Relaxed structures from a DFT study of Na on Nb's site in LiNbO3 (R3c)

They can include metastable forms and reference structures, such as a clean host or a free molecule. Learned potentials proposed many of the starting structures, and made any amorphous part.

A periodic cell (Li38NaNb37O114, charge +1, atomic moments summing to 0.9 μB), relaxed in r2SCAN:
190
Lattice="7.7065 10.3818 4.6279 12.8441 -1.4831 -4.6279 -5.1376 11.8649 -4.6279" pbc="T T T"
O 8.613 8.823 -7.856
O 5.878 10.362 -7.851
O 8.567 11.868 -7.841
Li 4.998 8.849 -7.102
Li 10.338 8.855 -7.055
Li 7.729 13.375 -7.002
Na 7.636 10.287 -6.797
Nb 2.581 10.398 -6.255
Nb 10.243 5.951 -6.24
Nb 10.281 14.831 -6.246
O 9.548 7.536 -5.371
O 4.569 7.577 -5.368
O 11.693 9.101 -5.37
O -0.901 10.205 -5.357
O 4.329 10.174 -5.386
O 9.581 16.388 -5.36
O 12.148 3.031 -5.348
O 9.286 4.583 -5.338
O 6.847 5.776 -5.332
O 11.923 5.772 -5.348
O 1.6 9.035 -5.344
O 1.888 11.905 -5.34
O 12.118 11.97 -5.339
O 4.145 13.424 -5.334
O 9.261 13.496 -5.325
O 6.82 14.541 -5.349
O 11.941 14.686 -5.342
O 11.845 17.939 -5.347
O 9.087 10.477 -5.102
O 7.146 11.663 -5.139
O 7.796 10.542 -4.668
Li 7.69 16.343 -4.668
Li 10.276 2.957 -4.634
Li 2.53 7.396 -4.646
Li 12.833 7.424 -4.64
Li -0.029 11.871 -4.636
Li 12.844 16.35 -4.635
Li 7.818 7.241 -4.45
Li 5.087 11.832 -4.532
Li 10.319 12.046 -4.504
Nb 15.457 17.789 -3.96
Nb 10.242 -0.034 -3.948
Nb 7.703 4.405 -3.911
Nb 12.805 4.453 -3.905
Nb 10.311 8.828 -3.873
Nb 0.009 8.923 -3.915
Nb 4.944 8.92 -3.851
Nb -2.618 13.386 -3.943
Nb 2.544 13.36 -3.92
Nb 12.864 13.385 -3.914
Nb 10.254 17.776 -3.925
Nb 7.753 13.488 -3.84
O 8.543 -0.164 -3.052
O 5.815 1.551 -3.054
O 3.57 3.122 -3.059
O 6.028 4.285 -3.052
O 3.256 6.062 -3.062
O 6.147 7.62 -3.142
O 8.582 8.703 -3.069
O 13.681 8.717 -3.058
O 5.78 10.436 -3.062
O 10.909 10.442 -3.052
O 16.053 10.453 -3.071
O 13.819 12.001 -3.056
O 6.048 13.176 -3.052
O 16.293 13.177 -3.057
O 3.252 14.881 -3.056
O 0.986 16.447 -3.072
O 6.151 16.421 -3.055
O 16.42 16.388 -3.064
O 3.457 17.601 -3.082
O 10.899 19.35 -3.061
O 10.967 1.48 -2.993
O 8.699 3.047 -3.027
O 13.82 3.115 -3.023
O 11.148 4.239 -3.021
O 8.379 5.97 -3.035
O 13.505 5.997 -3.039
O 0.982 7.541 -3.033
O 11.235 7.484 -3.012
O -1.661 8.703 -3.038
O 3.347 8.798 -2.983
O 0.642 10.462 -3.019
O -1.623 12.011 -3.022
O 3.544 11.989 -3.043
O 8.712 12.092 -2.975
O 0.861 13.187 -3.033
O 11.186 13.199 -3.026
O -1.891 14.937 -3.048
O 13.547 14.931 -3.03
O 8.469 14.969 -3.002
O 11.288 16.479 -3.017
O 8.583 17.642 -3.034
O 13.783 17.673 -3.001
Li 7.672 1.466 -2.308
Li -0.039 5.941 -2.301
Li 10.251 5.87 -2.26
Li 15.403 5.934 -2.308
Li 5.138 5.959 -2.327
Li 7.685 10.394 -2.268
Li 12.827 10.394 -2.306
Li 5.132 14.841 -2.302
Li 15.435 14.825 -2.308
Li -0.015 14.875 -2.323
Li 7.703 19.307 -2.307
Li 2.484 10.457 -2.234
Li 10.342 14.877 -2.245
Nb 10.257 2.9 -1.614
Nb -0.01 2.98 -1.614
Nb 5.124 2.976 -1.604
Nb 2.511 7.382 -1.564
Nb 7.697 7.433 -1.61
Nb 12.863 7.42 -1.585
Nb 17.966 7.43 -1.615
Nb -0.065 11.934 -1.624
Nb 5.117 11.876 -1.605
Nb 10.273 11.886 -1.581
Nb 15.401 11.86 -1.613
Nb 2.568 16.322 -1.623
Nb 12.911 16.344 -1.615
Nb 7.689 16.366 -1.575
Nb 5.131 20.758 -1.623
O 1.89 0.067 -0.775
O 4.158 1.606 -0.76
O 1.702 2.829 -0.81
O 6.679 6.076 -0.773
O 4.221 7.266 -0.752
O 7.006 8.975 -0.755
O 17.231 8.993 -0.834
O 19.535 10.516 -0.762
O 6.801 11.689 -0.753
O 17.071 11.717 -0.76
O 4.25 16.136 -0.753
O 1.859 17.845 -0.774
O 4.148 19.338 -0.839
O 1.665 20.58 -0.768
O 6.822 2.785 -0.739
O 4.437 4.527 -0.741
O 9.626 4.466 -0.734
O 1.553 6.022 -0.706
O 11.846 6.046 -0.738
O 9.362 7.229 -0.735
O 14.525 7.255 -0.728
O 1.84 8.949 -0.717
O 12.146 8.956 -0.737
O 4.108 10.523 -0.73
O 9.275 10.514 -0.74
O 14.404 10.496 -0.742
O 1.6 11.676 -0.737
O 11.959 11.698 -0.737
O 4.446 13.414 -0.741
O 9.616 13.44 -0.704
O 14.721 13.422 -0.738
O 1.561 14.96 -0.742
O 6.718 14.969 -0.739
O 11.862 15.036 -0.725
O 9.378 16.173 -0.721
O 7.001 17.892 -0.721
Li 2.564 4.444 0.019
Li 7.706 4.463 -0.014
Li 5.117 8.914 0.016
Li 10.265 8.903 0.013
Li 15.405 8.903 0.004
Li 2.548 13.344 -0.001
Li 7.698 13.362 0.012
Li 12.83 13.374 0.005
Li 5.131 17.798 0.009
Nb 5.12 5.942 0.696
Nb 10.286 5.923 0.701
Nb 2.533 10.377 0.707
Nb 7.693 10.395 0.702
Nb 12.843 10.391 0.708
Nb 5.124 14.85 0.707
Nb 10.267 14.868 0.72
O 3.449 5.779 1.589
O 5.799 7.494 1.553
O 10.966 7.472 1.552
O 3.529 9.02 1.564
O 8.688 9.028 1.559
O 13.827 9.031 1.613
O 6.013 10.214 1.559
O 11.16 10.2 1.559
O 8.376 11.938 1.563
O 6.131 13.485 1.559
O 8.592 14.69 1.577
O 5.814 16.377 1.602
Li 7.698 7.418 2.288
Li 5.118 11.874 2.298
Li 10.27 11.876 2.307
Li 7.708 10.395 4.492

A periodic cell (Li38NaNb37O114, charge +3, atomic moments summing to 0.9 μB), relaxed in r2SCAN:
190
Lattice="7.7065 10.3818 4.6279 12.8441 -1.4831 -4.6279 -5.1376 11.8649 -4.6279" pbc="T T T"
Li 7.679 10.286 -9.09
O 8.456 8.875 -7.76
O 6.08 10.455 -7.68
O 8.569 11.959 -7.572
Li 5.13 8.823 -7.203
Li 10.268 8.847 -7.129
Li 7.592 13.617 -6.989
O 8.592 11.49 -6.299
Nb 10.265 5.98 -6.243
Nb 2.607 10.371 -6.207
Nb 10.337 14.895 -6.228
Na 7.435 9.646 -6.027
O 7.456 11.874 -5.639
O 6.856 5.695 -5.375
O 4.719 7.513 -5.414
O 9.523 7.583 -5.407
O 5.974 8.287 -5.447
O 11.694 9.08 -5.353
O 12.116 11.947 -5.367
O 6.829 14.578 -5.358
O 11.999 14.69 -5.353
O 9.602 16.422 -5.352
O 12.18 3.022 -5.332
O 9.311 4.578 -5.329
O 11.914 5.805 -5.321
O 1.564 9.021 -5.324
O -0.912 10.214 -5.345
O 1.905 11.924 -5.344
O 4.142 13.446 -5.318
O 9.361 13.587 -5.266
O 11.851 17.937 -5.337
O 4.23 10.221 -5.242
Li 0.094 11.789 -4.688
Li 12.901 16.362 -4.739
Li 10.318 2.913 -4.609
Li 12.896 7.413 -4.611
Li 7.709 16.345 -4.635
Li 7.646 7.252 -4.509
Li 2.437 7.422 -4.493
Li 4.979 11.878 -4.477
Li 10.347 12.065 -4.463
Nb -2.302 13.405 -4.121
Nb 7.78 4.419 -3.956
Nb 12.871 13.243 -3.984
Nb 15.462 17.779 -3.954
Nb 10.3 -0.064 -3.866
Nb 12.824 4.476 -3.898
Nb -0.008 8.889 -3.925
Nb 2.538 13.343 -3.9
Nb 7.78 13.448 -3.882
Nb 10.286 17.775 -3.882
Nb 10.318 8.752 -3.85
Nb 5.053 8.961 -3.734
O 8.503 8.756 -3.211
O 5.814 1.551 -3.065
O 6.043 4.298 -3.061
O 3.244 6.043 -3.058
O 8.358 5.999 -3.056
O 10.868 10.423 -3.125
O 16.086 10.432 -3.054
O 5.9 10.482 -3.066
O 8.729 11.99 -3.098
O 6.065 13.118 -3.118
O 13.639 14.803 -3.068
O 3.265 14.872 -3.055
O 1.001 16.424 -3.058
O 13.728 17.522 -3.145
O 3.482 17.582 -3.066
O 8.582 -0.213 -3.015
O 10.929 1.553 -3.024
O 3.569 3.104 -3.041
O 8.685 3.064 -3.007
O 13.858 3.151 -3.019
O 11.169 4.256 -3.015
O 13.522 6.023 -3.027
O 0.953 7.534 -3.023
O -1.689 8.706 -3.041
O 3.336 8.744 -3.028
O 13.698 8.706 -3.047
O 0.615 10.466 -3.023
O 13.838 11.947 -3.045
O -1.696 12.016 -2.986
O 3.554 11.992 -3.019
O 16.329 13.136 -3.044
O 0.844 13.162 -3.039
O 11.217 13.169 -3.039
O -1.876 14.912 -3.048
O 8.443 14.915 -2.98
O 6.159 16.422 -3.04
O 11.27 16.427 -2.986
O 16.429 16.388 -3.047
O 8.602 17.627 -3.017
O 10.957 19.325 -2.997
O 11.214 7.448 -2.949
O 6.051 7.566 -2.927
Li 7.696 1.417 -2.312
Li -0.003 5.91 -2.274
Li 15.431 5.936 -2.294
Li 5.108 5.973 -2.311
Li 2.513 10.409 -2.254
Li 7.759 10.412 -2.295
Li 12.824 10.363 -2.28
Li 5.154 14.828 -2.321
Li 15.522 14.766 -2.329
Li 0.028 14.869 -2.309
Li 7.705 19.302 -2.3
Li 10.249 5.85 -2.217
Li 10.314 14.833 -2.245
Nb 12.987 16.099 -1.784
Nb 5.238 3.085 -1.707
Nb -0.025 2.945 -1.582
Nb 10.247 2.926 -1.59
Nb 2.55 7.404 -1.565
Nb 7.702 7.428 -1.596
Nb 17.99 7.424 -1.594
Nb 15.442 11.826 -1.58
Nb -0.034 11.856 -1.625
Nb 5.152 11.892 -1.575
Nb 10.274 11.863 -1.602
Nb 2.6 16.293 -1.614
Nb 7.695 16.349 -1.569
Nb 5.117 20.79 -1.593
Nb 12.907 7.408 -1.547
O 4.245 1.575 -0.757
O 11.952 11.667 -0.758
O 1.592 14.911 -0.754
O 1.902 17.83 -0.798
O 4.152 19.369 -0.785
O 1.867 0.063 -0.652
O 1.671 2.767 -0.673
O 6.826 2.794 -0.73
O 4.457 4.508 -0.74
O 9.62 4.5 -0.735
O 11.88 6.049 -0.702
O 1.548 6.055 -0.718
O 6.734 6.066 -0.718
O 4.23 7.245 -0.721
O 9.385 7.239 -0.743
O 14.549 7.274 -0.672
O 1.868 8.97 -0.721
O 7.044 8.979 -0.732
O 12.155 8.955 -0.727
O 17.296 8.966 -0.73
O 4.143 10.517 -0.737
O 9.28 10.506 -0.738
O 14.422 10.483 -0.71
O 19.588 10.491 -0.672
O 1.606 11.675 -0.719
O 6.83 11.711 -0.722
O 17.1 11.674 -0.735
O 4.479 13.423 -0.731
O 9.618 13.417 -0.729
O 14.746 13.389 -0.721
O 6.738 14.954 -0.71
O 11.867 14.994 -0.74
O 4.268 16.121 -0.718
O 9.382 16.166 -0.699
O 6.991 17.876 -0.708
O 1.672 20.575 -0.732
Li 2.542 4.482 0.034
Li 7.745 4.461 0.038
Li 5.142 8.907 0.039
Li 10.275 8.904 0.031
Li 2.603 13.333 0.027
Li 7.728 13.349 0.043
Li 12.845 13.318 -0.021
Li 5.12 17.792 0.003
Li 15.438 8.919 0.056
Nb 5.166 5.938 0.714
Nb 10.304 5.938 0.719
Nb 2.556 10.363 0.724
Nb 7.698 10.389 0.723
Nb 12.851 10.36 0.723
Nb 5.16 14.849 0.732
Nb 10.271 14.854 0.72
O 3.478 5.781 1.58
O 5.826 7.481 1.581
O 10.955 7.48 1.59
O 3.548 9.018 1.589
O 8.699 9.03 1.59
O 13.82 9.023 1.63
O 6.02 10.211 1.578
O 11.158 10.21 1.595
O 8.394 11.932 1.593
O 6.149 13.468 1.611
O 8.625 14.649 1.612
O 5.828 16.376 1.637
Li 10.267 11.879 2.166
Li 7.723 7.393 2.309
Li 5.119 11.858 2.342

A periodic cell (Li16NaNb15O48, charge +4), relaxed in HSE06:
80
Lattice="-5.1376 -8.8986 0 -10.2753 0 0 -5.1376 -2.9662 -9.2559" pbc="T T T"
Li -12.759 -7.409 -9.159
Li -15.458 -3.086 -9.209
Li -10.079 -3.031 -9.202
Nb -17.693 -10.426 -8.838
Nb -15.354 -5.932 -8.581
Nb -10.259 -5.884 -8.535
Nb -12.809 -10.385 -8.416
O -14.642 -4.443 -7.88
O -9.404 -10.244 -7.651
O -17.261 -8.902 -7.68
O -6.716 -6.177 -7.666
O -14.496 -10.622 -7.584
O -14.361 -7.247 -7.64
O -9.19 -7.148 -7.641
O -11.867 -6.193 -7.637
O -9.697 -4.362 -7.603
O -11.983 -2.754 -7.611
O -6.72 -2.795 -7.569
O -12.217 -8.856 -7.536
Li -12.755 -4.513 -7.226
Li -7.724 -4.429 -7.12
Li -15.296 -8.928 -6.929
Li -10.381 -8.467 -6.944
O -9.489 -10.963 -6.597
Nb -7.559 -7.594 -6.425
Nb -12.915 -7.364 -6.198
Nb -10.307 -2.928 -6.16
O -10.549 -10.8 -5.978
Na -5.02 -4.202 -5.847
O -8.787 -8.651 -5.406
O -13.553 -5.777 -5.362
O -8.1 -5.821 -5.36
O -6.926 -4.985 -5.386
O -16.098 -10.309 -5.297
O -13.861 -8.682 -5.287
O -16.343 -7.664 -5.323
O -11.228 -7.617 -5.298
O -11.455 -4.231 -5.322
O -8.783 -3.174 -5.173
Li -10.334 -5.833 -4.744
Li -7.921 -1.456 -4.512
Li -7.639 -10.166 -4.45
Li -5.213 -6.163 -4.353
Nb -15.43 -8.9 -3.874
Nb -10.185 -8.706 -3.845
Nb -12.755 -4.6 -3.788
Nb -7.765 -4.402 -3.691
O -4.274 -4.637 -3.187
O -4.115 -1.278 -3.156
O -11.852 -9.138 -3.102
O -12.287 -2.953 -3.065
O -6.972 -2.863 -3.074
O -6.793 -9.106 -3.006
O -14.839 -7.35 -2.988
O -9.509 -7.302 -2.96
O -9.494 -4.658 -3.014
O -9.248 -1.285 -3.02
O -11.864 -5.906 -2.925
O -6.783 -5.711 -2.835
Li -12.922 -7.533 -2.533
Li -10.338 -2.871 -2.352
Li -5.033 -2.947 -2.373
Li -7.619 -7.435 -2.175
Nb -7.66 -1.49 -1.606
Nb -2.573 -1.457 -1.595
Nb -5.135 -5.934 -1.499
Nb -10.141 -5.839 -1.544
O -8.653 -2.841 -0.819
O -11.215 -1.76 -0.77
O -13.456 -8.806 -0.735
O -8.273 -8.839 -0.666
O -11.093 -7.364 -0.702
O -13.725 -6.126 -0.667
O -10.947 -4.444 -0.7
O -5.727 -4.396 -0.669
O -3.617 -2.748 -0.74
O -6.076 -1.651 -0.666
O -6.091 -7.225 -0.597
O -8.599 -6.083 -0.629
Li -2.597 -4.36 -0.085

A periodic cell (Li16NaNb15O48, charge +3, net moment 1 μB), relaxed in HSE06:
80
Lattice="-5.1376 -8.8986 0 -10.2753 0 0 -5.1376 -2.9662 -9.2559" pbc="T T T"
Li -12.768 -7.454 -9.176
Li -10.113 -3.051 -9.228
Li -5.213 -3.075 -9.149
Nb -17.74 -10.448 -8.768
Nb -15.334 -5.942 -8.588
Nb -10.257 -5.919 -8.53
Nb -12.817 -10.441 -8.441
O -14.621 -4.477 -7.858
O -17.245 -8.909 -7.677
O -11.88 -6.204 -7.653
O -6.729 -6.163 -7.708
O -6.777 -2.873 -7.686
O -14.514 -10.652 -7.603
O -9.376 -10.273 -7.559
O -12.24 -8.864 -7.565
O -14.378 -7.274 -7.646
O -9.201 -7.17 -7.629
O -9.702 -4.383 -7.612
O -11.991 -2.787 -7.577
Li -7.757 -4.498 -7.18
Li -12.789 -4.554 -7.105
Li -10.405 -8.565 -6.988
Li -15.284 -8.956 -6.929
Nb -7.507 -7.564 -6.417
O -9.37 -10.704 -6.296
Nb -12.895 -7.404 -6.223
Nb -10.284 -2.95 -6.161
Na -5.356 -3.714 -6.123
O -10.454 -10.32 -5.665
O -16.264 -7.659 -5.354
O -13.527 -5.786 -5.39
O -8.04 -5.781 -5.377
O -6.838 -4.986 -5.369
O -16.067 -10.321 -5.305
O -13.829 -8.71 -5.287
O -8.652 -8.511 -5.304
O -11.218 -7.629 -5.321
O -11.428 -4.247 -5.319
O -8.749 -3.187 -5.183
Li -10.357 -5.897 -4.652
Li -7.599 -10.181 -4.471
Li -15.411 -6.075 -4.502
Li -7.878 -1.476 -4.52
Nb -15.406 -8.89 -3.881
Nb -10.201 -8.774 -3.884
Nb -12.795 -4.609 -3.825
Nb -7.76 -4.426 -3.688
O -4.283 -4.644 -3.167
O -11.863 -9.158 -3.098
O -12.301 -2.956 -3.1
O -6.976 -2.888 -3.064
O -4.098 -1.28 -3.114
O -6.764 -9.105 -3.018
O -14.806 -7.339 -3.003
O -9.582 -7.324 -2.988
O -9.498 -4.688 -3.03
O -9.241 -1.293 -3.017
O -11.901 -5.903 -2.94
O -6.805 -5.74 -2.829
Li -12.903 -7.534 -2.474
Li -10.347 -2.902 -2.367
Li -5.054 -2.96 -2.343
Li -7.664 -7.457 -2.224
Nb -10.176 -5.879 -1.555
Nb -7.673 -1.499 -1.59
Nb -2.572 -1.475 -1.605
Nb -5.137 -5.954 -1.522
O -8.651 -2.875 -0.82
O -11.202 -1.763 -0.787
O -13.474 -8.84 -0.719
O -8.311 -8.843 -0.728
O -11.157 -7.362 -0.683
O -13.752 -6.153 -0.655
O -8.628 -6.108 -0.652
O -10.954 -4.454 -0.728
O -5.722 -4.405 -0.679
O -3.597 -2.768 -0.729
O -6.07 -1.667 -0.684
O -6.104 -7.234 -0.62
Li -2.575 -4.376 -0.083

A periodic cell (Li16NaNb15O48, charge +2), relaxed in HSE06:
80
Lattice="-5.1376 -8.8986 0 -10.2753 0 0 -5.1376 -2.9662 -9.2559" pbc="T T T"
Li -5.203 -2.937 -9.099
Nb -18.056 -10.486 -8.606
Nb -15.34 -5.914 -8.581
Nb -12.864 -10.393 -8.534
Nb -10.275 -5.902 -8.543
O -9.353 -10.469 -7.776
O -14.623 -4.515 -7.768
O -6.874 -2.885 -7.817
O -14.546 -10.618 -7.669
O -17.265 -8.897 -7.674
O -14.389 -7.317 -7.668
O -9.236 -7.192 -7.651
O -11.907 -6.183 -7.68
O -6.749 -6.212 -7.745
O -11.894 -2.813 -7.658
O -12.192 -8.92 -7.566
O -9.676 -4.408 -7.62
Li -10.249 -8.822 -7.292
Li -7.72 -4.483 -7.174
Li -15.355 -8.982 -6.978
Li -12.793 -4.487 -7.034
Nb -7.559 -7.579 -6.474
Na -5.273 -3.098 -6.372
Nb -12.968 -7.38 -6.295
Nb -10.29 -2.918 -6.238
O -7.928 -5.69 -5.486
O -6.704 -4.899 -5.45
O -16.04 -10.288 -5.364
O -8.767 -8.649 -5.414
O -16.352 -7.669 -5.354
O -11.206 -7.566 -5.358
O -13.51 -5.851 -5.389
O -11.462 -4.172 -5.35
O -13.838 -8.7 -5.307
O -8.736 -3.156 -5.266
O -3.572 -2.785 -4.955
Li -17.851 -10.146 -4.713
Li -5.169 -6.009 -4.592
Li -10.5 -5.703 -4.584
Li -7.962 -1.477 -4.508
O -4.632 -2.263 -4.23
Nb -10.286 -8.562 -4.039
Nb -15.429 -8.879 -3.902
Nb -12.848 -4.443 -3.852
Nb -7.766 -4.434 -3.775
O -11.827 -9.161 -3.174
O -4.163 -1.334 -3.227
O -6.809 -9.154 -3.068
O -11.867 -5.801 -3.058
O -9.47 -4.689 -3.096
O -4.27 -4.689 -3.086
O -7.048 -2.878 -3.07
O -14.827 -7.353 -3.031
O -9.562 -7.286 -3.039
O -9.264 -1.291 -3.043
O -6.799 -5.733 -2.907
O -12.197 -2.991 -2.885
Li -12.855 -7.398 -2.336
Li -10.27 -2.978 -2.343
Li -7.661 -7.429 -2.235
Li -5.166 -3.061 -2.247
Nb -5.13 -5.934 -1.574
Nb -7.68 -1.489 -1.631
Nb -2.49 -1.485 -1.564
Nb -10.294 -5.909 -1.536
O -8.399 -8.849 -0.85
O -13.472 -8.835 -0.793
O -11.279 -7.268 -0.774
O -13.748 -6.1 -0.752
O -10.934 -4.378 -0.761
O -8.674 -2.832 -0.803
O -6.157 -7.222 -0.704
O -8.659 -6.105 -0.7
O -5.748 -4.39 -0.709
O -3.589 -2.751 -0.729
O -11.177 -1.653 -0.677
O -6.074 -1.679 -0.727
Li -12.829 -4.386 -0.161
Li -10.276 -8.861 -0.035
Li -7.649 -4.472 -0.037

A periodic cell (Li16NaNb15O48, charge +1, net moment 1 μB), relaxed in HSE06:
80
Lattice="-5.1376 -8.8986 0 -10.2753 0 0 -5.1376 -2.9662 -9.2559" pbc="T T T"
Nb -18.012 -10.373 -8.56
Nb -12.877 -10.438 -8.557
Nb -15.353 -5.981 -8.569
Nb -10.277 -5.97 -8.583
O -9.373 -10.4 -7.887
O -14.493 -4.613 -7.846
O -6.984 -2.968 -7.834
O -14.563 -10.611 -7.668
O -17.328 -8.827 -7.667
O -14.38 -7.358 -7.675
O -9.219 -7.206 -7.672
O -11.889 -6.26 -7.686
O -9.737 -4.42 -7.683
O -12.177 -8.965 -7.604
O -6.701 -6.09 -7.594
O -11.916 -2.799 -7.602
Li -10.224 -8.852 -7.058
Li -12.733 -4.575 -7.087
Li -7.881 -4.529 -7.13
Li -15.42 -8.928 -7.005
Na -5.177 -3.088 -6.853
Nb -12.875 -7.5 -6.273
Nb -7.628 -7.424 -6.271
Nb -10.312 -2.936 -6.28
O -11.198 -7.76 -5.365
O -13.443 -5.931 -5.379
O -8.234 -5.815 -5.384
O -11.39 -4.258 -5.377
O -8.652 -3.25 -5.379
O -16.068 -10.357 -5.34
O -13.837 -8.791 -5.337
O -8.704 -8.652 -5.341
O -16.307 -7.647 -5.339
O -3.739 -2.929 -5.117
O -5.61 -1.738 -5.144
Li -10.316 -5.976 -4.851
O -4.987 -2.82 -4.681
Li -7.761 -1.566 -4.565
Li -7.662 -10.21 -4.55
Li -15.255 -6.153 -4.49
Nb -15.397 -8.948 -3.922
Nb -10.228 -8.773 -3.86
Nb -12.765 -4.561 -3.876
Nb -7.918 -4.49 -3.862
O -11.871 -9.14 -3.058
O -6.704 -5.712 -3.13
O -4.21 -4.737 -3.123
O -7.108 -2.959 -3.129
O -6.754 -9.151 -3.044
O -14.78 -7.415 -3.047
O -9.576 -7.287 -3.031
O -11.84 -5.866 -3.02
O -9.483 -4.631 -3.001
O -12.248 -2.988 -3.035
O -9.268 -1.356 -3.049
O -4.095 -1.228 -3.022
Li -12.867 -7.498 -2.298
Li -7.651 -7.42 -2.311
Li -5.153 -3.003 -2.328
Li -10.337 -2.936 -2.268
Nb -5.124 -5.941 -1.632
Nb -7.707 -1.539 -1.628
Nb -2.584 -1.481 -1.595
Nb -10.296 -5.968 -1.519
O -13.454 -8.893 -0.774
O -8.404 -8.846 -0.804
O -6.177 -7.24 -0.793
O -13.744 -6.128 -0.817
O -5.763 -4.425 -0.755
O -8.693 -2.9 -0.833
O -11.201 -1.728 -0.754
O -6.073 -1.749 -0.751
O -11.267 -7.315 -0.728
O -8.645 -6.116 -0.717
O -10.97 -4.448 -0.717
O -3.576 -2.811 -0.731
Li -15.397 -8.894 -0.232
Li -12.854 -4.452 -0.039
Li -7.68 -4.487 -0.029
Li -5.166 -0.052 -0.036

A periodic cell (Li16NaNb15O48), relaxed in HSE06:
80
Lattice="-5.1376 -8.8986 0 -10.2753 0 0 -5.1376 -2.9662 -9.2559" pbc="T T T"
Nb -18.018 -10.378 -8.566
Nb -12.869 -10.438 -8.572
Nb -15.358 -5.977 -8.575
Nb -10.288 -5.973 -8.583
O -9.375 -10.412 -7.891
O -14.538 -4.589 -7.849
O -6.938 -2.946 -7.84
O -14.556 -10.61 -7.68
O -17.329 -8.83 -7.68
O -14.386 -7.357 -7.684
O -9.241 -7.214 -7.663
O -11.899 -6.234 -7.679
O -9.724 -4.421 -7.692
O -12.186 -8.947 -7.639
O -6.718 -6.104 -7.627
O -11.902 -2.797 -7.614
Li -7.855 -4.518 -7.143
Li -15.419 -8.927 -7.013
Li -10.244 -8.902 -7.006
Li -12.798 -4.53 -7.026
Na -5.159 -3.069 -6.729
Nb -12.88 -7.494 -6.273
Nb -7.634 -7.43 -6.271
Nb -10.303 -2.941 -6.292
O -11.203 -7.784 -5.378
O -16.302 -7.647 -5.351
O -13.451 -5.947 -5.379
O -8.215 -5.804 -5.4
O -11.374 -4.251 -5.382
O -8.625 -3.238 -5.4
O -16.062 -10.364 -5.347
O -13.836 -8.797 -5.345
O -8.681 -8.648 -5.335
O -3.654 -3.016 -5.105
O -5.561 -1.663 -5.096
Li -10.349 -6.006 -4.749
Li -7.732 -10.307 -4.588
O -5.022 -2.878 -4.622
Li -7.659 -1.562 -4.631
Li -15.256 -6.14 -4.497
Nb -15.406 -8.954 -3.92
Nb -10.252 -8.839 -3.872
Nb -12.798 -4.479 -3.9
Nb -7.902 -4.472 -3.887
O -9.594 -7.289 -3.066
O -11.84 -5.824 -3.05
O -6.691 -5.701 -3.144
O -4.197 -4.747 -3.094
O -7.126 -2.943 -3.119
O -11.892 -9.122 -3.031
O -6.757 -9.148 -3.043
O -14.781 -7.42 -3.05
O -9.462 -4.622 -3.02
O -12.211 -2.98 -2.981
O -9.282 -1.353 -3.036
O -4.086 -1.217 -2.981
Li -5.138 -2.971 -2.518
Li -12.867 -7.46 -2.325
Li -7.686 -7.417 -2.338
Li -10.327 -2.951 -2.252
Nb -10.31 -5.985 -1.567
Nb -5.131 -5.942 -1.63
Nb -7.714 -1.53 -1.621
Nb -2.573 -1.485 -1.58
O -13.469 -8.893 -0.758
O -8.404 -8.848 -0.786
O -6.179 -7.247 -0.798
O -13.747 -6.128 -0.813
O -8.694 -2.899 -0.82
O -11.276 -7.316 -0.742
O -8.654 -6.132 -0.75
O -10.955 -4.453 -0.739
O -5.774 -4.435 -0.743
O -3.563 -2.811 -0.715
O -11.19 -1.717 -0.738
O -6.081 -1.741 -0.747
Li -15.404 -8.905 -0.112
Li -12.838 -4.454 -0.043
Li -7.701 -4.507 -0.029
Li -5.165 -0.048 -0.039

A periodic cell (Li16NaNb15O48, charge -1, net moment 1 μB), relaxed in HSE06:
80
Lattice="-5.1376 -8.8986 0 -10.2753 0 0 -5.1376 -2.9662 -9.2559" pbc="T T T"
Li -20.5 -11.833 -9.232
Nb -17.992 -10.342 -8.607
Nb -10.268 -5.898 -8.568
Nb -12.877 -10.392 -8.523
Nb -15.385 -5.928 -8.54
O -9.344 -10.473 -7.871
O -14.571 -4.525 -7.827
O -6.932 -2.877 -7.776
O -14.562 -10.554 -7.658
O -17.348 -8.836 -7.672
O -14.401 -7.293 -7.662
O -9.265 -7.238 -7.703
O -11.894 -6.186 -7.668
O -11.868 -2.792 -7.704
O -12.173 -8.897 -7.584
O -6.764 -6.147 -7.604
O -9.68 -4.411 -7.63
Li -10.213 -8.862 -7.192
Li -12.778 -4.485 -7.081
Li -15.453 -8.881 -6.98
Li -7.684 -4.446 -6.912
Na -5.234 -3.082 -6.572
Nb -7.727 -7.389 -6.268
Nb -10.334 -2.897 -6.272
Nb -12.866 -7.424 -6.241
O -16.086 -10.292 -5.354
O -8.793 -8.79 -5.393
O -13.481 -5.871 -5.374
O -11.466 -4.178 -5.386
O -13.872 -8.725 -5.335
O -11.234 -7.701 -5.33
O -16.409 -7.627 -5.316
O -8.499 -5.991 -5.344
O -6.384 -4.495 -5.307
O -8.767 -3.179 -5.322
O -3.613 -2.878 -5.075
Li -5.157 -5.877 -4.683
Li -7.609 -10.214 -4.613
Li -10.314 -5.814 -4.62
O -4.758 -2.452 -4.578
Li -7.949 -1.522 -4.489
Nb -7.627 -4.502 -3.997
Nb -15.417 -8.854 -3.908
Nb -10.161 -8.771 -3.89
Nb -12.819 -4.481 -3.869
O -11.85 -9.239 -3.195
O -11.865 -5.817 -3.061
O -9.456 -4.721 -3.071
O -4.233 -4.678 -3.083
O -7.117 -2.934 -3.068
O -9.294 -1.305 -3.052
O -6.764 -9.108 -3.021
O -14.768 -7.366 -3.032
O -9.576 -7.339 -2.997
O -12.234 -2.943 -2.972
O -6.744 -5.799 -2.949
O -4.093 -1.148 -2.871
Li -5.147 -2.944 -2.575
Li -10.246 -2.988 -2.379
Li -12.798 -7.437 -2.296
Li -7.671 -7.402 -2.228
Nb -5.158 -5.915 -1.603
Nb -10.231 -5.823 -1.603
Nb -7.695 -1.525 -1.636
Nb -2.549 -1.453 -1.544
O -13.433 -8.853 -0.829
O -11.27 -7.215 -0.814
O -13.754 -6.09 -0.79
O -8.689 -2.85 -0.789
O -8.364 -8.798 -0.748
O -6.139 -7.218 -0.695
O -8.635 -6.08 -0.694
O -10.959 -4.363 -0.726
O -5.767 -4.393 -0.722
O -3.538 -2.769 -0.67
O -11.18 -1.658 -0.686
O -6.069 -1.692 -0.723
Li -10.325 -8.824 -0.086
Li -7.677 -4.443 -0.016
Li -2.57 -4.439 -0.007
